Tetragonal RbKPb2I6 from first principles

RbKPb2I6 was built from CsKPb2I6 (P4/mmm; itself made from CsPbI3 by substitution) by replacing Cs by Rb.

PBEsol: plane-wave DFT (our DFT code), gave the structure
HSE06: hybrid DFT (VASP), at the PBEsol geometry
MACE-MPA-0: machine-learned potential, relaxed for itself
r2SCAN: meta-GGA DFT (VASP), at the PBEsol geometry

Computing times, on virtual CPUs of a shared Intel Xeon (Granite Rapids) server
Method | k-points | One run
PBEsol (our DFT code) | 4×4×2 | 92 s on 1 CPU
r2SCAN (VASP) | 4×4×2 | not given
HSE06 (VASP) | 2×2×1 | not given
MACE-MPA-0 | n/a | under 1 s on 1 CPU
One run is the wall time to compute the 10-atom cell from scratch, at fixed geometry with those k-points, plus any analysis of its bands, orbitals and charges, which differs between methods.

A machine-learned potential finds that this structure, once disturbed, distorts and gains at least 74 meV per atom. Spin-orbit coupling is left out of the properties listed below, though the crystal holds I and Pb. The formation energy's elemental references include the I2 molecule.

The crystal is tetragonal (P4/mmm). Its primitive cell in POSCAR format:
RbKPb2I6
1.0
6.2488 0 0
0 6.2488 0
0 0 12.4983
K I Rb Pb
1 6 1 2
Direct
0.5 0.5 0
0 0 0
0 0.5 0.7525
0.5 0 0.7525
0 0 0.5
0 0.5 0.2475
0.5 0 0.2475
0.5 0.5 0.5
0 0 0.7503
0 0 0.2497

Pb has 6 I at 3.12 to 3.13 Å.

At 0 K, PBEsol finds it unstable, with imaginary vibration at the zone centre (down to 48i cm⁻¹).

Property | Method and value
Band gap (eV) | PBEsol gives 1.19, HSE06 gives 1.85, r2SCAN gives 1.57
Formation energy (eV/atom) | PBEsol gives −1.067, MACE-MPA-0 gives −1.078
Volume per atom (Å³) | PBEsol gives 48.80, MACE-MPA-0 gives 52.10
Harmonic-mean electron mass (m_e) | PBEsol gives 0.151
Harmonic-mean hole mass (m_e) | PBEsol gives 0.11
Highest TO phonon at Γ (cm⁻¹) | PBEsol gives 121, MACE-MPA-0 gives 128

In PBEsol the gap is direct; the valence edge is mainly I p and Pb s; the conduction edge is mainly Pb p.